Relaxed structures: K3TaNb2O9

One point defect at a time was put into K3TaNb2O9: K vacancy (site 1 of 2); K vacancy (site 2 of 2); Nb vacancy. The perfect cell has 30 atoms. Its lattice was held, and the atoms relaxed.

K3TaNb2O9 (Amm2), relaxed in PBEsol (VASP):
{"group": "Amm2", "cell": {"a": 3.974, "b": 16.991, "c": 5.673}, "sites": [["K", "2b", 0.5, 0, 0.8377], ["K", "4e", 0.5, 0.1672, 0.3349], ["Nb", "4d", 0, 0.1664, 0.8256], ["O", "2b", 0.5, 0, 0.3509], ["O", "4d", 0, 0.0832, 0.0986], ["O", "4d", 0, 0.0834, 0.5986], ["O", "4d", 0, 0.2493, 0.5995], ["O", "4e", 0.5, 0.1668, 0.8499], ["Ta", "2a", 0, 0, 0.3277]]}

A neutral K vacancy (site 1 of 2) in K3TaNb2O9 (Amm2), 30-atom cell, spin-polarized, relaxed in PBEsol (VASP):
29
Lattice="-5.6724 3.9744 0.068 -5.6724 -3.9744 0.068 2.938 0 8.4608" pbc="T T T"
O -4.32 -0.018 1.441
O -1.455 -0.02 1.406
O -9.992 0.018 1.509
O -7.127 0.02 1.474
O -2.891 -1.987 2.825
Ta -2.765 0.012 2.805
K -5.665 -1.987 2.859
Ta -8.437 -0.012 2.873
K -5.647 1.987 2.873
O -2.887 1.987 2.855
O -1.45 -0.005 4.219
O 1.388 0.002 4.199
O -7.122 0.005 4.287
O -4.284 -0.002 4.267
O -5.69 -1.987 5.666
K -2.78 -1.987 5.665
Nb -5.553 -0.014 5.727
Nb 0.119 0.014 5.659
O -5.685 1.987 5.696
K -2.762 1.987 5.675
O 1.443 -0.016 7.002
O -7.092 0.02 7.122
O -4.229 0.016 7.07
O -1.419 -0.02 7.054
O -2.783 -1.987 8.489
Nb -2.676 0.001 8.5
K -5.569 1.987 8.519
O -2.834 1.987 8.486
Nb -8.348 -0.001 8.568

A neutral K vacancy (site 2 of 2) in K3TaNb2O9 (Amm2), 30-atom cell, spin-polarized, relaxed in PBEsol (VASP):
29
Lattice="-5.6724 3.9744 0.068 -5.6724 -3.9744 0.068 2.938 0 8.4608" pbc="T T T"
Nb -11.291 0.014 0.136
Nb -5.619 -0.014 0.068
O -7.156 0.021 1.449
O -4.293 0.017 1.42
O -1.484 -0.021 1.381
O -9.965 -0.017 1.488
O -2.851 -1.987 2.828
Ta -2.755 0.001 2.83
O -2.902 1.987 2.829
Ta -8.427 -0.001 2.898
K -5.649 1.987 2.864
O -1.45 -0.019 4.243
O 1.414 -0.017 4.202
O -7.123 0.019 4.311
O -4.259 0.017 4.27
Nb 0.12 0.014 5.592
O -5.69 -1.987 5.726
K -2.779 -1.987 5.666
Nb -5.552 -0.014 5.66
O -5.689 1.987 5.694
K -2.763 1.987 5.677
O 1.413 -0.003 7.006
O -7.094 0.001 7.147
O -4.259 0.003 7.074
O -1.422 -0.001 7.079
K -5.565 -1.987 8.522
O -2.822 -1.987 8.462
K -5.58 1.987 8.509
O -2.816 1.987 8.492

A neutral Nb vacancy in K3TaNb2O9 (Amm2), 30-atom cell, spin-polarized, relaxed in PBEsol (VASP):
29
Lattice="-5.6724 3.9744 0.068 -5.6724 -3.9744 0.068 2.938 0 8.4608" pbc="T T T"
O -1.534 -0.163 1.439
O -4.325 0.103 1.413
O -7.054 0.101 1.516
O -9.833 -0.089 1.617
K -5.669 -2.167 2.722
Ta -2.774 -0.052 2.753
K -5.66 2.048 2.781
O -2.94 -2.022 2.941
Ta -8.499 -0.032 2.866
O -2.765 1.964 2.881
O 1.354 -0.072 4.221
O -1.51 -0.031 4.24
O -4.318 0.034 4.258
O -7.141 -0.027 4.476
Nb -5.555 -0.043 5.568
K -2.849 1.946 5.599
K -2.862 -2.083 5.706
O -5.681 -1.965 5.746
Nb 0.037 -0.064 5.651
O -5.858 1.923 5.791
O 1.284 -0.126 6.944
O -1.492 0.163 7.076
O -4.298 0.082 7.163
O -7.251 -0.149 7.369
O -2.191 3.035 8.036
O -2.728 -1.944 8.449
K 0.049 -2.018 8.479
Nb -2.769 -0.201 8.479
K 0.283 1.791 8.469
